Monoclinic Ba2SrPbSe4 from first principles

The starting structure is a calculated one from the Alexandria database (agm004824651).

Method
We optimised the atoms and lattice with plane-wave r2SCAN in our DFT code, keeping the symmetry. We then ran G0W0@HSE06 (VASP) on the result. For comparison we relaxed it with PBEsol (our DFT code).

Computing times, on virtual CPUs of a shared AMD EPYC server
Method | k-points | One run
r2SCAN (our DFT code) | 3×5×3 | 46 s on 1 CPU
PBEsol (our DFT code) | 3×5×3 | 29 s on 1 CPU
MS2 (GPAW) | 3×5×3 | not given
TASK (GPAW) | 3×5×3 | not given
B3PW91 (VASP) | 2×3×2 | not given
HSE06 (our DFT code) | 2×3×2 | 44 s on 1 CPU
G0W0@HSE06 (VASP) | 2×3×2 | not given
evGW0@r2SCAN (VASP) | 2×3×2 | not given
One run is the wall time to compute the 8-atom cell from scratch, at fixed geometry with those k-points, plus any analysis of its bands, orbitals and charges, which differs between methods.

The G0W0@HSE06 gap is rough, as its basis and k-mesh aren't fully converged. Spin-orbit coupling is left out of the properties listed below, though the crystal holds Pb.

Structure
The crystal is monoclinic (P2/m). Its primitive cell in POSCAR format:
Ba2SrPbSe4
1.0
7.8698 0 0.0009
0 4.5555 0
-2.6337 0 7.4443
Se Sr Ba Pb
4 1 2 1
Direct
0.2638 0 0.7548
0.7362 0 0.2452
0.2636 0.5 0.2541
0.7364 0.5 0.7459
0.5 0.5 0
0 0 0
0 0.5 0.5
0.5 0 0.5

Ba has 6 Se at 3.28 Å; Sr has 6 Se at 3.16 Å; Pb has 6 Se at 3.16 Å.

Properties
Property | Method and value
Band gap (eV) | r2SCAN gives 2.53, G0W0@HSE06 gives 3.29, PBEsol gives 1.98
Formation energy (eV/atom) | r2SCAN gives −1.946, PBEsol gives −1.679
Volume per atom (Å³) | r2SCAN gives 33.36, PBEsol gives 32.02
Mean static permittivity | r2SCAN gives 23.4, PBEsol gives 19.8
Bulk modulus (GPa) | PBEsol gives 44
Long-wavelength refractive index | r2SCAN gives 2.45, PBEsol gives 2.63

In r2SCAN the gap is indirect; the valence edge is mainly Se p; the conduction edge is mainly Ba d and Sr d. The self-consistent evGW0@r2SCAN in the program VASP gives a band gap of 3.21 eV.

Stability
At 0 K, r2SCAN finds no imaginary vibration at the zone centre.